Crystal record: Sr4Sn4As3P (Cm)

This crystal was modelled from SrBiAs (Cmcm) by replacing Bi by Sn, then replacing 25% of the As by P in an ordered pattern.

How was it computed?
The geometry is from PBEsol (420 eV cutoff) under symmetry constraints. Values from the machine-learned potential MACE-MPA-0 and r2SCAN follow a separate relaxation.

Computing times, on virtual CPUs of a shared AMD EPYC server
Method | k-points | One run
PBEsol | 5×5×3 | 78 s on 1 CPU
r2SCAN | 5×5×3 | 87 s on 1 CPU
MACE-MPA-0 | n/a | under 1 s on 1 CPU
One run is the wall time to compute the 12-atom cell from scratch, at fixed geometry with those k-points, plus any analysis of its bands, orbitals and charges, which differs between methods.

A machine-learned potential finds that this structure, once disturbed, distorts and gains at least 7 meV per atom. The formation energy's elemental references include orthorhombic P. The density of states is a broadened average over interpolated bands, and can be 20% or more from the value at the Fermi level itself.

Where are the atoms?
{"space_group": "Cm (No. 8)", "abc_angstrom": [8.512, 8.296, 9.699], "angles": [90, 102.66, 90], "sites": [["P", "2a", 0.358, 0, 0.9314], ["As", "2a", 0.8563, 0, 0.9255], ["As", "4b", 0.3931, 0.2414, 0.0724], ["Sr", "2a", 0.1697, 0, 0.1884], ["Sr", "2a", 0.6746, 0, 0.1888], ["Sr", "4b", 0.0779, 0.2499, 0.8114], ["Sn", "2a", 0.992, 0, 0.465], ["Sn", "2a", 0.4901, 0, 0.4632], ["Sn", "4b", 0.2587, 0.251, 0.535]]}

What does the calculation predict?
Property | Method and value
Formation energy (eV/atom) | PBEsol gives −0.632, MACE-MPA-0 gives −0.598, r2SCAN gives −0.691
Volume per atom (Å³) | PBEsol gives 27.85, MACE-MPA-0 gives 28.59, r2SCAN gives 29.57
Bulk modulus (GPa) | MACE-MPA-0 gives 32
Density of states within 0.4 eV of E_F (states/eV per atom) | PBEsol gives 0.42, r2SCAN gives 0.44

It has no band gap in PBEsol.

What is known of its stability?
At 0 K, PBEsol finds a vibration that is very soft or unstable.